MgHgO2 (P63/mmc)

MgHgO2 was modelled from CaHgO2 (P63/mmc) by replacing Ca by Mg.

How was it computed?
The geometry is from r2SCAN (VASP, 520 eV cutoff) under symmetry constraints. Single-point runs followed with the hybrid HSE06 (Quantum ESPRESSO).

Computing times, on virtual CPUs of a shared Intel Xeon server
Method | k-points | One run
r2SCAN (VASP) | 9×9×2 | not given
MS0 (VASP) | 9×9×2 | not given
LAK (VASP) | 9×9×2 | not given
HSE06 (Quantum ESPRESSO) | 5×5×1 | 3.1 min on 12 CPUs
DD-RSH-CAM (VASP) | 5×5×1 | not given
One run is the wall time to compute the 8-atom cell from scratch, at fixed geometry with those k-points, plus any analysis of its bands, orbitals and charges, which differs between methods. One run of DD-RSH-CAM (VASP) leaves out the run for its permittivity.

The HSE06 k-mesh misses a band edge, which was reached by a step of 0.23 eV along the r2SCAN bands. Spin-orbit coupling is left out of the properties listed below, though the crystal holds Hg. For the thermal conductivity, force constants were fitted to randomly displaced supercells, with k-meshes of their own, for the phonons' Boltzmann equation with three-phonon, four-phonon and isotope scattering. The crystal is perfect, ordered and at its 0 K volume, and conduction and scattering by electrons are left out. With r2SCAN or PBEsol, half of about 90 measured crystals came within a fifth and nine in ten within a factor of 2, not counting the softest and most anharmonic, for which no value is given. Where no program gave Born charges under r2SCAN, PBEsol's were used, which in eleven tests changed a value by up to 4%. A random alloy can conduct several times less than an ordered one, and tens of times less if its masses differ widely.

Where are the atoms?
{"space_group": "P63/mmc (No. 194)", "abc_angstrom": [3.196, 3.196, 12.081], "angles": [90, 90, 120], "sites": [["O", "4f", 0.3333, 0.6667, 0.0848], ["Mg", "2a", 0, 0, 0], ["Hg", "2c", 0.3333, 0.6667, 0.25]]}

What does the calculation predict?
Band gap (eV): r2SCAN gives 2.27, HSE06 gives 3.20
Formation energy (eV/atom): r2SCAN gives −1.703
Volume per atom (Å³): r2SCAN gives 13.36
Mean lattice thermal conductivity at 300 K (W/(m K)): r2SCAN gives 21.8

In r2SCAN the valence edge is mainly O p. The hybrid DD-RSH-CAM in the program VASP disagrees on the band gap, giving 4.20 eV.

What is known of its stability?
At 0 K, r2SCAN finds no imaginary vibration at the zone centre, though local-orbital LDA in the program SIESTA finds it unstable, with imaginary vibration at the zone centre (down to 33i cm⁻¹).